Crystal record: MnVO2F4 (P31)

The starting structure is that of VOF2 (P31), with the V on one of its sites replaced by Mn.

Method
VASP relaxed the atoms and the lattice in PBE+U, with PBE PAW potentials (O, F, V_pv, Mn_pv), a 520 eV cutoff, Gaussian smearing of 0.05 eV, U = 3.25 eV on V d, U = 3.9 eV on Mn d and 5×5×2 k-points along the computed cell's own vectors. r2SCAN was run once at that geometry, with no U, from the same starting spins. The spins are collinear and spin–orbit coupling is left out, so no moment has an orbital part. An atom's moment is the part within a sphere round it, so the atoms' moments needn't add up to the cell's. In a test, such moments on V to Ni lay typically 0.2 to 0.4 μB from measured ordered moments. In a test, a search of spin orders like the one below ended with antiparallel spins for three in four known antiferromagnets, and with parallel ones for seven in eight ferromagnets.

Computing times, on virtual CPUs of a shared Intel Xeon server
Method | k-points | Work | Runs | Total CPU time
PBE+U (VASP) | 5×5×2 | 1 cell of 24 atoms, relaxed | 4 | 2.9 h
r2SCAN (VASP) | 5×5×2 | 1 cell of 24 atoms, fixed geometry | 1 | 84 min
A total includes any relaxation, mostly from another method's geometry, and further runs for band edges, spin states, other properties or references, whose cells and meshes can differ.

The PBE+U formation energy is against the pure elements, each relaxed by the same method but with no U on V or Mn. It includes the fitted corrections of Wang et al. (2021) that the Materials Project uses: −0.687 eV for each O, −0.462 eV for each F, −1.700 eV for each V and −1.668 eV for each Mn. In a test on known compounds, such values lay typically 0.05 eV per atom from measured enthalpies, and over 0.18 in one case of ten. It doesn't show whether the crystal is stable against other compounds.

Structure
The crystal is trigonal, P31 (No. 144), with a = 5.223 Å, c = 13.338 Å. These and the sites are of the conventional cell, and the computed one has 24 atoms.

Element | Site | Position | Spin moment in PBE+U (μB) | Spin moment in r2SCAN (μB)
O | 3a | 0.4217, 0.0981, 0.2461 | −0.07 | −0.06
O | 3a | 0.2208, 0.5595, 0.4163 | −0.06 | −0.05
F | 3a | 0.0590, 0.0918, 0.7541 | 0.03 | 0.04
F | 3a | 0.7494, 0.3634, 0.0887 | 0.00 | 0.02
F | 3a | 0.2688, 0.0041, 0.9164 | 0.00 | 0.02
F | 3a | 0.1021, 0.4035, 0.9117 | 0.02 | 0.02
V | 3a | 0.0052, 0.6128, 0.4989 | 0.17 | 0.21
Mn | 3a | 0.0032, 0.6919, 0.0010 | 3.82 | 3.70

Results
Net spin moment of the 24-atom cell: PBE+U gives 12.00 μB, r2SCAN gives 12.00 μB
Formation energy: PBE+U gives −2.611 eV/atom
Volume: PBE+U gives 13.13 Å³ per atom

In PBE+U the state given has parallel spins, and a gap at the computed k-points. Its spins started with sizes of 3 μB on V and 5 μB on Mn. The crystal was first relaxed from a start with parallel spins, and one other pattern of signs was then tried at that geometry. The first state is the one given. The other had antiparallel spins that don't cancel, with a net moment of 4.01 μB for this cell, and lay 3 meV per atom of Mn above it. So small a difference leaves the true order open. The relaxation kept the symmetry of the atoms and their starting spins. Any distortions of under 0.02 Å were then averaged out.